Crystal record: In2Ga2AlSb3As2 (Cm)

In2Ga2AlSb3As2 was derived from In2Ga2AlSb5 (Cm; itself made from GaSb by substitution) by replacing 40% of the Sb by As in an ordered pattern.

VASP relaxed the cell in PBE, with PBE PAW potentials (Al, Ga_d, As, In_d, Sb), a 450 eV cutoff, Gaussian smearing of 0.02 eV. A copy was also relaxed with the machine-learned potential MACE-MPA-0.

Computing times, on virtual CPUs of a shared server
Method | k-points | One run
PBE (VASP) | 6×6×6 | 3 min on 4 CPUs
TPSS (VASP) | 6×6×6 | 7 min on 4 CPUs
B3LYP (VASP) | 3×3×3 | 7.6 min on 6 CPUs
MACE-MPA-0 | n/a | under 1 s on 1 CPU
One run is the wall time to compute the 10-atom cell from scratch, at fixed geometry with those k-points, plus any analysis of its bands, orbitals and charges, which differs between methods.

The crystal is monoclinic (Cm). Its primitive cell in POSCAR format:
In2Ga2AlSb3As2
1.0
0 -4.391 0
-7.2676 2.1955 0.0198
-1.9565 2.1955 -9.3399
Al Ga In Sb As
1 2 2 3 2
Direct
0.5904 0.7798 0.4009
0.1915 0.5819 0.8011
0.8111 0.4104 0.2119
0.0022 0.0136 0.9908
0.4034 0.2139 0.5929
0.6121 0.0579 0.1664
0.1919 0.8323 0.5514
0.7927 0.6352 0.9503
0.4014 0.462 0.3408
0.0032 0.2631 0.7434

Al has 1 As at 2.49 and 3 Sb at 2.69 Å.

Property | PBE | MACE-MPA-0
Formation energy (eV/atom) | −0.195 | −0.196
Volume per atom (Å³) | 29.82 | 29.65
Bulk modulus (GPa) | n/a | 48

It has no band gap in PBE.

At 0 K, MACE-MPA-0 finds no imaginary vibration in a supercell of 80 atoms. Its PBE energy of mixing from In2Ga2AlSb5 and In2Ga2AlAs5 in the Cm structure is +15 meV/atom.